Cubic Np4S3O from first principles

This crystal was modelled from NpS (Fm-3m) by replacing 25% of the S by O in an ordered pattern.

Method
Structure relaxed by PBEsol in a DFT program. Also run on that structure: the hybrid HSE06.

Computing times, on virtual CPUs of a shared AMD EPYC server
Method | k-points | One run
PBEsol | 8×8×8 | 1.7 min on 1 CPU
r2SCAN | 8×8×8 | 1.8 min on 1 CPU
HSE06 | 7×7×7 | 3 min on 16 CPUs
One run is the wall time to compute the 8-atom cell from scratch, at fixed geometry with those k-points, plus any analysis of its bands, orbitals and charges, which differs between methods.

A machine-learned potential finds that this structure, once disturbed, distorts and gains at least 13 meV per atom. The formation energy's elemental references include the S8 molecule. In compounds of U, Np and Pu the orbital moment opposes the spin and is usually the larger, so a spin moment doesn't compare with a measured moment. Several 5f metals to which DFT gives moments, such as δ-Pu and UAl2, really have no magnetic order. Spin-orbit coupling is left out of the properties listed below, though it is strong in a 5f shell. PBEsol: Without a Hubbard U, the 5f levels lie too near the Fermi level, and PBEsol's volumes for magnetic 5f compounds are typically 4 to 5% below the measured ones. HSE06: A partly filled 5f shell can settle in one of several states, which need not be the lowest, nor the same in every cell. HSE06 tends to make a metal's bands too wide and its moments too large, so a GGA is often nearer to measurement. Bulk Np4S3O was computed with parallel spins. At its relaxed geometry under PBEsol, the lower of two antiparallel starts ends about 25 meV per magnetic atom higher, and no other order was tried.

Properties
Method | Formation energy (eV/atom) | Spin moment per atom (μB) | Volume per atom (Å³) | Bulk modulus (GPa)
PBEsol | −1.342 | 1.84 | 18.43 | 115
HSE06 | n/a | 2.15 | n/a | n/a

It has no band gap in PBEsol, and the states at the Fermi level are mainly Np f. It has none in HSE06 either. r2SCAN in a DFT program disagrees on the formation energy, giving −2.004 eV/atom. The machine-learned potential SevenNet-l3i5 disagrees on the volume per atom, giving 19.89 Å³. LDA+U in a DFT program has no result, as it didn't converge within the allowed steps.

Stability
At 0 K, PBEsol finds no imaginary vibration at the zone centre, though the machine-learned potential SevenNet-l3i5 finds it unstable, with imaginary vibration at the zone centre (down to 285i cm⁻¹).

Structure
The crystal is cubic (Pm-3m). Its primitive cell in extended XYZ format, in Å:
8
Lattice="-3.7356 3.7356 0 3.7356 3.7356 0 0 0 -5.283" pbc="T T T"
O 0 3.736 -2.641
S -1.868 1.868 0
S 1.868 1.868 0
S 0 0 -2.641
Np 0 0 0
Np 1.868 1.868 -2.641
Np -1.868 1.868 -2.641
Np 0 3.736 0